Relaxed structures: CdHgS2

In CdHgS2, every S atom was replaced by Se or Te. Each began in the structure of CdHgS2, and the atoms and the lattice relaxed within its symmetry.

CdHgS2 (P-4m2), relaxed in PW91 (VASP):
{"group": "P-4m2", "cell": {"a": 4.224, "c": 5.953}, "sites": [["Cd", "1a", 0, 0, 0], ["Hg", "1c", 0.5, 0.5, 0.5], ["S", "2g", 0, 0.5, 0.246]]}

CdHgS2 (P-4m2), relaxed in PBE+D3 (SIESTA):
{"group": "P-4m2", "cell": {"a": 4.17, "c": 5.763}, "sites": [["Cd", "1a", 0, 0, 0], ["Hg", "1c", 0.5, 0.5, 0.5], ["S", "2g", 0, 0.5, 0.2476]]}

CdHgSe2 (P-4m2), relaxed in PW91 (VASP):
{"group": "P-4m2", "cell": {"a": 4.414, "c": 6.224}, "sites": [["Cd", "1a", 0, 0, 0], ["Hg", "1c", 0.5, 0.5, 0.5], ["Se", "2g", 0, 0.5, 0.2464]]}

CdHgSe2 (P-4m2), relaxed in PBE+D3 (SIESTA):
{"group": "P-4m2", "cell": {"a": 4.346, "c": 6.042}, "sites": [["Cd", "1a", 0, 0, 0], ["Hg", "1c", 0.5, 0.5, 0.5], ["Se", "2g", 0, 0.5, 0.2481]]}

CdHgTe2 (P-4m2), relaxed in PW91 (VASP):
{"group": "P-4m2", "cell": {"a": 4.697, "c": 6.627}, "sites": [["Cd", "1a", 0, 0, 0], ["Hg", "1c", 0.5, 0.5, 0.5], ["Te", "2g", 0, 0.5, 0.2482]]}

CdHgTe2 (P-4m2), relaxed in PBE+D3 (SIESTA):
{"group": "P-4m2", "cell": {"a": 4.588, "c": 6.526}, "sites": [["Cd", "1a", 0, 0, 0], ["Hg", "1c", 0.5, 0.5, 0.5], ["Te", "2g", 0, 0.5, 0.2499]]}

CdHgSe2 (P-4m2), held on the lattice of CdHgS2, relaxed in PBEsol (Quantum ESPRESSO):
{"group": "P-4m2", "cell": {"a": 4.148, "c": 5.841}, "sites": [["Cd", "1a", 0, 0, 0], ["Hg", "1c", 0.5, 0.5, 0.5], ["Se", "2g", 0, 0.5, 0.2466]]}

CdHgSe2 (P-4m2), held on the lattice of CdHgS2, relaxed in PW91 (VASP):
{"group": "P-4m2", "cell": {"a": 4.224, "c": 5.953}, "sites": [["Cd", "1a", 0, 0, 0], ["Hg", "1c", 0.5, 0.5, 0.5], ["Se", "2g", 0, 0.5, 0.2461]]}

CdHgSe2 (P-4m2), held on the lattice of CdHgS2, relaxed in PBE+D3 (SIESTA):
{"group": "P-4m2", "cell": {"a": 4.17, "c": 5.766}, "sites": [["Cd", "1a", 0, 0, 0], ["Hg", "1c", 0.5, 0.5, 0.5], ["Se", "2g", 0, 0.5, 0.2463]]}
